Computed properties of GaAlSb2 (P2/m)

GaAlSb2 was derived from GaAlP2 (P2/m; itself made from GaP by substitution) by replacing P by Sb.

Method
We optimised the atoms and lattice with plane-wave PBEsol in VASP, keeping the symmetry. For comparison we relaxed it with the machine-learned potential PET-OMat-S.

Computing times, on virtual CPUs of a shared server
Method | k-points | One run
PBEsol (VASP) | 4×7×4 | 98 s on 1 CPU
PET-OMat-S | n/a | under 1 s on 1 CPU
One run is the wall time to compute the 8-atom cell from scratch, at fixed geometry with those k-points, plus any analysis of its bands, orbitals and charges, which differs between methods.

The hardness isn't simulated, but is estimated as 0.151 times the shear modulus, by Teter's empirical rule. In tests on known covalent crystals, that was typically within 20% of the measured hardness, and at times 50% off. It leaves out the hardening of real samples by alloying, dopants and other defects.

Structure
The crystal is monoclinic (P2/m). Its primitive cell in extended XYZ format, in Å:
8
Lattice="7.5352 0 -0.0038 0 4.3589 0 -2.5153 0 7.1642" pbc="T T T"
Al 2.509 0 2.298
Al 2.51 0 4.862
Sb -0.018 0 1.422
Sb 5.038 0 5.739
Sb 3.778 2.179 1.416
Sb 1.242 2.179 5.745
Ga 6.28 2.179 2.341
Ga -1.26 2.179 4.82

Properties
Property | PBEsol | PET-OMat-S
Formation energy (eV/atom) | 0.003 | −0.040
Volume per atom (Å³) | 29.41 | 30.62
Bulk modulus (GPa) | 50 | 43
Vickers hardness estimate (GPa) | 4.0 | 3.8
Shear modulus (GPa) | 26 | 25
Debye temperature from elasticity (K) | 251 | 246
Highest TO phonon at Γ (cm⁻¹) | 372 | 365

It has no band gap in PBEsol.

Stability
At 0 K, PBEsol finds no imaginary vibration at the zone centre.